Relaxed structures: SiGe3O8

The Ge and Si atoms of SiGe3O8 were arranged in different patterns on the sites that they share. All patterns used one cell of 24 atoms with 8 of these sites, and the atoms and the lattice relaxed.

SiGe3O8 (Immm), relaxed in PBE (ABINIT):
{"group": "Immm", "cell": {"a": 5.687, "b": 6.224, "c": 6.248}, "sites": [["Ge", "2b", 0, 0.5, 0.5], ["Ge", "4f", 0.2498, 0, 0.5], ["O", "4g", 0, 0.3014, 0], ["O", "4h", 0, 0.1956, 0.5], ["O", "8m", 0.238, 0, 0.1884], ["Si", "2a", 0, 0, 0]]}

SiGe3O8 (Immm), relaxed in RPBE (GPAW):
{"group": "Immm", "cell": {"a": 5.736, "b": 6.316, "c": 6.332}, "sites": [["Ge", "2b", 0, 0.5, 0.5], ["Ge", "4f", 0.2498, 0, 0.5], ["O", "4g", 0, 0.302, 0], ["O", "4h", 0, 0.1953, 0.5], ["O", "8m", 0.2379, 0, 0.1879], ["Si", "2a", 0, 0, 0]]}

SiGe3O8 (Cmmm), relaxed in PBE (ABINIT):
{"group": "Cmmm", "cell": {"a": 6.219, "b": 6.244, "c": 5.69}, "sites": [["Ge", "2a", 0, 0, 0], ["Ge", "4l", 0, 0.5, 0.2541], ["O", "4g", 0.193, 0.5, 0], ["O", "4h", 0.2018, 0.5, 0.5], ["O", "8n", 0, 0.1886, 0.2617], ["Si", "2d", 0, 0, 0.5]]}

SiGe3O8 (Cmmm), relaxed in RPBE (GPAW):
{"group": "Cmmm", "cell": {"a": 6.308, "b": 6.328, "c": 5.74}, "sites": [["Ge", "2b", 0, 0.5, 0], ["Ge", "4k", 0, 0, 0.2541], ["O", "4g", 0.1926, 0, 0], ["O", "4h", 0.2013, 0, 0.5], ["O", "8n", 0, 0.3119, 0.2619], ["Si", "2c", 0, 0.5, 0.5]]}

SiGe3O8 (Pmm2), relaxed in PBE (ABINIT):
{"group": "Pmm2", "cell": {"a": 6.234, "b": 6.239, "c": 5.688}, "sites": [["Ge", "1a", 0, 0, 0.0021], ["Ge", "1a", 0, 0, 0.4978], ["Ge", "1b", 0, 0.5, 0.2483], ["Ge", "1b", 0, 0.5, 0.7522], ["Ge", "1c", 0.5, 0, 0.7519], ["Ge", "1d", 0.5, 0.5, 0.498], ["O", "2e", 0.3106, 0, 0.0118], ["O", "2e", 0.313, 0, 0.4877], ["O", "2f", 0.1944, 0.5, 0.5004], ["O", "2f", 0.2006, 0.5, 0.0002], ["O", "2g", 0, 0.1925, 0.7501], ["O", "2g", 0, 0.1953, 0.2499], ["O", "2h", 0.5, 0.306, 0.2385], ["O", "2h", 0.5, 0.311, 0.7616], ["Si", "1c", 0.5, 0, 0.2473], ["Si", "1d", 0.5, 0.5, 0.0018]]}

SiGe3O8 (Pmm2), relaxed in RPBE (GPAW):
{"group": "Pmm2", "cell": {"a": 6.322, "b": 6.328, "c": 5.737}, "sites": [["Ge", "1a", 0, 0, 0.0021], ["Ge", "1a", 0, 0, 0.4979], ["Ge", "1b", 0, 0.5, 0.2483], ["Ge", "1b", 0, 0.5, 0.7522], ["Ge", "1c", 0.5, 0, 0.7518], ["Ge", "1d", 0.5, 0.5, 0.498], ["O", "2e", 0.3111, 0, 0.012], ["O", "2e", 0.3135, 0, 0.4876], ["O", "2f", 0.194, 0.5, 0.5004], ["O", "2f", 0.2, 0.5, 0.0002], ["O", "2g", 0, 0.1922, 0.7501], ["O", "2g", 0, 0.195, 0.25], ["O", "2h", 0.5, 0.3069, 0.2384], ["O", "2h", 0.5, 0.3116, 0.7617], ["Si", "1c", 0.5, 0, 0.2473], ["Si", "1d", 0.5, 0.5, 0.0019]]}

SiGe3O8 (Pmmm), relaxed in PBE (ABINIT):
{"group": "Pmmm", "cell": {"a": 2.843, "b": 6.218, "c": 6.26}, "sites": [["Ge", "1a", 0, 0, 0], ["Ge", "1d", 0.5, 0, 0.5], ["Ge", "1f", 0.5, 0.5, 0], ["O", "2m", 0, 0.3062, 0], ["O", "2n", 0, 0.2014, 0.5], ["O", "2s", 0.5, 0, 0.1943], ["O", "2t", 0.5, 0.5, 0.3164], ["Si", "1g", 0, 0.5, 0.5]]}

SiGe3O8 (Pmmm), relaxed in RPBE (GPAW):
{"group": "Pmmm", "cell": {"a": 2.868, "b": 6.306, "c": 6.345}, "sites": [["Ge", "1a", 0, 0, 0], ["Ge", "1d", 0.5, 0, 0.5], ["Ge", "1f", 0.5, 0.5, 0], ["O", "2m", 0, 0.3065, 0], ["O", "2n", 0, 0.2008, 0.5], ["O", "2s", 0.5, 0, 0.194], ["O", "2t", 0.5, 0.5, 0.317], ["Si", "1g", 0, 0.5, 0.5]]}
